Relaxed structures: La2RuAlO6

In La2RuAlO6, every Al atom was replaced by Sc, Fe, Ga or In. Each began in the structure of La2RuAlO6, and the atoms and the lattice relaxed within its symmetry.

La2RuAlO6 (I4/m), spin-polarized, unstable to distortion according to a learned potential, relaxed in r2SCAN (VASP):
{"group": "I4/m", "cell": {"a": 5.473, "c": 7.798}, "sites": [["Al", "2a", 0, 0, 0], ["La", "4d", 0, 0.5, 0.25], ["O", "4e", 0, 0, 0.2419], ["O", "8h", 0.1866, 0.2907, 0], ["Ru", "2b", 0, 0, 0.5]]}

La2RuScO6 (I4/m), spin-polarized, unstable to distortion according to a learned potential, relaxed in r2SCAN (VASP):
{"group": "I4/m", "cell": {"a": 5.579, "c": 8.21}, "sites": [["La", "4d", 0, 0.5, 0.25], ["O", "4e", 0, 0, 0.2483], ["O", "8h", 0.1776, 0.6842, 0.5], ["Ru", "2b", 0, 0, 0.5], ["Sc", "2a", 0, 0, 0]]}

La2RuGaO6 (I4/m), spin-polarized, unstable to distortion according to a learned potential, relaxed in r2SCAN (VASP):
{"group": "I4/m", "cell": {"a": 5.53, "c": 7.942}, "sites": [["Ga", "2a", 0, 0, 0], ["La", "4d", 0, 0.5, 0.25], ["O", "4e", 0, 0, 0.2468], ["O", "8h", 0.1823, 0.3044, 0], ["Ru", "2b", 0, 0, 0.5]]}

La2RuInO6 (I4/m), spin-polarized, unstable to distortion according to a learned potential, relaxed in r2SCAN (VASP):
{"group": "I4/m", "cell": {"a": 5.692, "c": 8.168}, "sites": [["In", "2a", 0, 0, 0], ["La", "4d", 0, 0.5, 0.25], ["O", "4e", 0, 0, 0.2557], ["O", "8h", 0.1718, 0.6801, 0.5], ["Ru", "2b", 0, 0, 0.5]]}

La2RuScO6 (I4/m), held on the lattice of La2RuAlO6, spin-polarized, relaxed in PBEsol (VASP):
{"group": "I4/m", "cell": {"a": 5.412, "c": 7.809}, "sites": [["La", "4d", 0, 0.5, 0.25], ["O", "4e", 0, 0, 0.2509], ["O", "8h", 0.1831, 0.6878, 0.5], ["Ru", "2b", 0, 0, 0.5], ["Sc", "2a", 0, 0, 0]]}

La2RuScO6 (I4/m), held on the lattice of La2RuAlO6, spin-polarized, relaxed in r2SCAN (VASP):
{"group": "I4/m", "cell": {"a": 5.473, "c": 7.799}, "sites": [["La", "4d", 0, 0.5, 0.25], ["O", "4e", 0, 0, 0.2502], ["O", "8h", 0.1843, 0.688, 0.5], ["Ru", "2b", 0, 0, 0.5], ["Sc", "2a", 0, 0, 0]]}
